Relaxed structures: GaBNP

Hydrostatic pressure was applied to GaBNP. The atoms and the lattice relaxed at each pressure.

GaBNP (P3m1), relaxed in r2SCAN (VASP):
{"group": "P3m1", "cell": {"a": 3.189, "c": 5.36}, "sites": [["B", "1a", 0, 0, 0.4587], ["Ga", "1b", "1/3", "2/3", 0.033], ["N", "1a", 0, 0, 0.1631], ["P", "1b", "1/3", "2/3", 0.5952]]}

GaBNP (P3m1), at 2 GPa, relaxed in r2SCAN (VASP):
{"group": "P3m1", "cell": {"a": 3.176, "c": 5.342}, "sites": [["B", "1a", 0, 0, 0.4589], ["Ga", "1b", "1/3", "2/3", 0.0326], ["N", "1a", 0, 0, 0.163], ["P", "1b", "1/3", "2/3", 0.5955]]}

GaBNP (P3m1), at 2 GPa, relaxed in PBEsol (VASP):
{"group": "P3m1", "cell": {"a": 3.166, "c": 5.332}, "sites": [["B", "1a", 0, 0, 0.4585], ["Ga", "1b", "1/3", "2/3", 0.0326], ["N", "1a", 0, 0, 0.1634], ["P", "1b", "1/3", "2/3", 0.5955]]}

GaBNP (P3m1), at 4 GPa, relaxed in r2SCAN (VASP):
{"group": "P3m1", "cell": {"a": 3.164, "c": 5.324}, "sites": [["B", "1a", 0, 0, 0.4591], ["Ga", "1b", "1/3", "2/3", 0.0323], ["N", "1a", 0, 0, 0.1629], ["P", "1b", "1/3", "2/3", 0.5957]]}

GaBNP (P3m1), at 4 GPa, relaxed in PBEsol (VASP):
{"group": "P3m1", "cell": {"a": 3.153, "c": 5.314}, "sites": [["B", "1a", 0, 0, 0.4587], ["Ga", "1b", "1/3", "2/3", 0.0323], ["N", "1a", 0, 0, 0.1633], ["P", "1b", "1/3", "2/3", 0.5958]]}

GaBNP (P3m1), at 8 GPa, relaxed in r2SCAN (VASP):
{"group": "P3m1", "cell": {"a": 3.142, "c": 5.292}, "sites": [["B", "1a", 0, 0, 0.4594], ["Ga", "1b", "1/3", "2/3", 0.0317], ["N", "1a", 0, 0, 0.1628], ["P", "1b", "1/3", "2/3", 0.5961]]}

GaBNP (P3m1), at 8 GPa, relaxed in PBEsol (VASP):
{"group": "P3m1", "cell": {"a": 3.13, "c": 5.281}, "sites": [["B", "1a", 0, 0, 0.459], ["Ga", "1b", "1/3", "2/3", 0.0316], ["N", "1a", 0, 0, 0.1631], ["P", "1b", "1/3", "2/3", 0.5963]]}
